Relaxed structures: RbLiH2Br2Cl2

The Br and Cl atoms of RbLiH2Br2Cl2 were arranged in different patterns on the sites that they share. All patterns used one cell of 16 atoms with 8 of these sites, and the atoms and the lattice relaxed.

RbLiH2Br2Cl2 (C2), C2 order with 67% unlike pairs, relaxed in HSE06 (VASP):
{"group": "C2", "cell": {"a": 10.543, "b": 8.297, "c": 5.911, "beta": 123.36}, "sites": [["Br", "4c", 0.1819, 0.3627, 0.4003], ["Cl", "4c", 0.1673, 0.6221, 0.9437], ["H", "4c", 0.1649, 0.5194, 0.1223], ["Li", "2b", 0, 0.4773, 0.5], ["Rb", "2a", 0, 0.0143, 0]]}

RbLiH2Br2Cl2 (C2), C2 order with 67% unlike pairs, relaxed in PBEsol (VASP):
{"group": "C2", "cell": {"a": 10.276, "b": 7.885, "c": 5.845, "beta": 123.24}, "sites": [["Br", "4c", 0.1814, 0.361, 0.3929], ["Cl", "4c", 0.1706, 0.6289, 0.9492], ["H", "4c", 0.1669, 0.511, 0.1383], ["Li", "2b", 0, 0.4984, 0.5], ["Rb", "2a", 0, 0.9998, 0]]}

RbLiH2Br2Cl2 (C2), C2 order with 67% unlike pairs, relaxed in r2SCAN (VASP):
{"group": "C2", "cell": {"a": 10.342, "b": 7.994, "c": 5.88, "beta": 123.01}, "sites": [["Br", "4c", 0.1812, 0.3602, 0.3944], ["Cl", "4c", 0.1686, 0.6275, 0.9473], ["H", "4c", 0.165, 0.5157, 0.1294], ["Li", "2b", 0, 0.4914, 0.5], ["Rb", "2a", 0, 0.0017, 0]]}

RbLiH2Br2Cl2 (P1), relaxed in PBEsol (VASP) (doubtful: it relaxed to a cell whose proportions differ from the given one's by over 8%):
16
Lattice="3.9113 -1.9014 4.7984 3.9537 1.9413 -4.816 0.0473 10.4674 0.0428" pbc="T T T"
Rb 3.951 1.984 -4.715
H 3.9 6.113 -3.84
Cl 2.974 6.73 -2.867
Li 4.039 8.862 -2.361
Cl 2.96 10.955 -1.817
H 3.838 1.139 -0.914
Cl 5.07 8.513 -0.215
Br 1.094 3.294 -0.123
Rb 3.953 5.302 0.055
Br 4.985 2.05 0.171
Br 1.073 7.242 0.159
H 4.105 9.183 0.727
Br 2.93 -0.616 1.88
Li 3.896 1.671 2.422
Cl 2.859 3.841 2.942
H 3.805 4.442 3.888

RbLiH2Br2Cl2 (P1), relaxed in r2SCAN (VASP):
16
Lattice="3.9154 -1.8921 4.8044 4.0452 2.0006 -4.8659 0.1385 10.5771 0.0324" pbc="T T T"
Rb 4.067 2.074 -4.743
H 3.998 6.26 -3.866
Cl 3.103 6.87 -2.916
Li 4.211 9.007 -2.44
Cl 3.128 11.108 -1.847
H 3.88 1.157 -0.954
Cl 5.217 8.643 -0.255
Br 1.132 3.348 -0.128
Rb 4.018 5.378 0.041
Br 1.128 7.327 0.14
Br 5.06 2.106 0.188
H 4.278 9.295 0.665
Br 2.988 -0.6 1.867
Li 3.952 1.683 2.416
Cl 2.875 3.897 2.952
H 3.794 4.479 3.854

RbLiH2Br2Cl2 (C2), C2 order with 44% unlike pairs, relaxed in HSE06 (VASP):
{"group": "C2", "cell": {"a": 10.521, "b": 8.447, "c": 10.768, "beta": 111.99}, "sites": [["Br", "4c", 0.0079, 0.1243, 0.6871], ["Br", "4c", 0.2004, 0.3869, 0.0097], ["Cl", "4c", 0.0348, 0.6214, 0.2125], ["Cl", "4c", 0.1958, 0.8632, 0.5358], ["H", "4c", 0.0577, 0.5258, 0.8827], ["H", "4c", 0.1075, 0.9688, 0.4488], ["Li", "4c", 0.2401, 0.0035, 0.7664], ["Rb", "2a", 0, 0.0501, 0], ["Rb", "2b", 0, 0.4622, 0.5]]}

RbLiH2Br2Cl2 (C2), C2 order with 44% unlike pairs, relaxed in PBEsol (VASP):
{"group": "C2", "cell": {"a": 10.42, "b": 7.832, "c": 10.452, "beta": 111.61}, "sites": [["Br", "4c", 0.0133, 0.133, 0.6914], ["Br", "4c", 0.1935, 0.3683, 0.014], ["Cl", "4c", 0.0268, 0.6322, 0.2021], ["Cl", "4c", 0.1989, 0.8661, 0.5276], ["H", "4c", 0.069, 0.5131, 0.8989], ["H", "4c", 0.0983, 0.987, 0.433], ["Li", "4c", 0.25, 0.0001, 0.7528], ["Rb", "2a", 0, 0.9994, 0], ["Rb", "2b", 0, 0.501, 0.5]]}

RbLiH2Br2Cl2 (C2), C2 order with 44% unlike pairs, relaxed in r2SCAN (VASP):
{"group": "C2", "cell": {"a": 10.511, "b": 7.921, "c": 10.567, "beta": 111.72}, "sites": [["Br", "4c", 0.0103, 0.1298, 0.6896], ["Br", "4c", 0.1936, 0.3727, 0.012], ["Cl", "4c", 0.0302, 0.6323, 0.2033], ["Cl", "4c", 0.1977, 0.8637, 0.5319], ["H", "4c", 0.0632, 0.5195, 0.8936], ["H", "4c", 0.1023, 0.9787, 0.4402], ["Li", "4c", 0.2454, 0.0033, 0.7589], ["Rb", "2a", 0, 0.0065, 0], ["Rb", "2b", 0, 0.4936, 0.5]]}

RbLiH2Br2Cl2 (C2), C2 order with 22% unlike pairs, relaxed in HSE06 (VASP):
{"group": "C2", "cell": {"a": 10.639, "b": 8.293, "c": 10.496, "beta": 112.46}, "sites": [["Br", "4c", 0.0306, 0.6365, 0.2067], ["Br", "4c", 0.1972, 0.3768, 0.0137], ["Cl", "4c", 0.0131, 0.1187, 0.6895], ["Cl", "4c", 0.192, 0.8774, 0.5257], ["H", "4c", 0.0774, 0.5088, 0.9061], ["H", "4c", 0.0979, 0.9832, 0.4327], ["Li", "4c", 0.2313, 0.0117, 0.7503], ["Rb", "2a", 0, 0.0213, 0], ["Rb", "2b", 0, 0.4526, 0.5]]}

RbLiH2Br2Cl2 (C2), C2 order with 22% unlike pairs, relaxed in PBEsol (VASP):
{"group": "C2", "cell": {"a": 10.417, "b": 7.885, "c": 10.368, "beta": 111.73}, "sites": [["Br", "4c", 0.0297, 0.6429, 0.203], ["Br", "4c", 0.1984, 0.3643, 0.0171], ["Cl", "4c", 0.0111, 0.1234, 0.6889], ["Cl", "4c", 0.1928, 0.8718, 0.5218], ["H", "4c", 0.0793, 0.5046, 0.912], ["H", "4c", 0.0887, 0.9957, 0.4204], ["Li", "4c", 0.233, 0.0004, 0.7415], ["Rb", "2a", 0, 0.0085, 0], ["Rb", "2b", 0, 0.4852, 0.5]]}

RbLiH2Br2Cl2 (C2), C2 order with 22% unlike pairs, relaxed in r2SCAN (VASP):
{"group": "C2", "cell": {"a": 10.5, "b": 7.949, "c": 10.45, "beta": 112.01}, "sites": [["Br", "4c", 0.0311, 0.6421, 0.2032], ["Br", "4c", 0.1975, 0.3676, 0.0156], ["Cl", "4c", 0.0101, 0.1217, 0.6872], ["Cl", "4c", 0.1916, 0.8719, 0.5238], ["H", "4c", 0.0778, 0.5067, 0.9105], ["H", "4c", 0.0906, 0.9922, 0.4243], ["Li", "4c", 0.2315, 0.0014, 0.7433], ["Rb", "2a", 0, 0.0111, 0], ["Rb", "2b", 0, 0.4819, 0.5]]}
